Relaxed structures: Sb2AsPO10

A uniaxial stress strained Sb2AsPO10 along [001]. Positive strain is tensile. Indices refer to the conventional cell of the ordered crystal (C2). The atoms and the rest of the lattice relaxed, so that the only stress is the imposed one.

Sb2AsPO10 (C2), -0.75% uniaxial strain along [001], relaxed in PBE (VASP):
{"group": "C2", "cell": {"a": 6.857, "b": 8.482, "c": 7.135, "beta": 115.33}, "sites": [["As", "2a", 0, 0.6749, 0], ["O", "2a", 0, 0.0905, 0], ["O", "2b", 0, 0.9088, 0.5], ["O", "4c", 0.0954, 0.2195, 0.38], ["O", "4c", 0.1142, 0.7906, 0.8758], ["O", "4c", 0.1817, 0.431, 0.6548], ["O", "4c", 0.1916, 0.5579, 0.1798], ["P", "2b", 0, 0.3244, 0.5], ["Sb", "4c", 0.0038, 0.0018, 0.2538]]}

Sb2AsPO10 (C2), -1.5% uniaxial strain along [001], relaxed in PBE (VASP):
{"group": "C2", "cell": {"a": 6.843, "b": 8.496, "c": 7.081, "beta": 115.14}, "sites": [["As", "2a", 0, 0.6747, 0], ["O", "2a", 0, 0.092, 0], ["O", "2b", 0, 0.9072, 0.5], ["O", "4c", 0.0962, 0.2191, 0.38], ["O", "4c", 0.1155, 0.7912, 0.8768], ["O", "4c", 0.1815, 0.4308, 0.6557], ["O", "4c", 0.1914, 0.558, 0.181], ["P", "2b", 0, 0.3244, 0.5], ["Sb", "4c", 0.0038, 0.0018, 0.2537]]}

Sb2AsPO10 (C2), -2.25% uniaxial strain along [001], relaxed in PBE (VASP):
{"group": "C2", "cell": {"a": 6.83, "b": 8.51, "c": 7.027, "beta": 114.96}, "sites": [["As", "2a", 0, 0.6744, 0], ["O", "2a", 0, 0.0937, 0], ["O", "2b", 0, 0.9056, 0.5], ["O", "4c", 0.097, 0.2188, 0.3799], ["O", "4c", 0.1168, 0.7918, 0.8778], ["O", "4c", 0.1813, 0.4306, 0.6566], ["O", "4c", 0.1911, 0.558, 0.1823], ["P", "2b", 0, 0.3244, 0.5], ["Sb", "4c", 0.0038, 0.0017, 0.2537]]}

Sb2AsPO10 (C2), -2.25% uniaxial strain along [001], other dimensions held, relaxed in PBE (VASP):
{"group": "C2", "cell": {"a": 6.844, "b": 8.468, "c": 7.027, "beta": 115.0}, "sites": [["As", "2a", 0, 0.6732, 0], ["O", "2a", 0, 0.094, 0], ["O", "2b", 0, 0.905, 0.5], ["O", "4c", 0.0964, 0.2196, 0.3797], ["O", "4c", 0.1164, 0.7909, 0.8776], ["O", "4c", 0.1813, 0.4321, 0.6565], ["O", "4c", 0.1914, 0.5568, 0.1825], ["P", "2b", 0, 0.3256, 0.5], ["Sb", "4c", 0.0038, 0.0017, 0.2537]]}
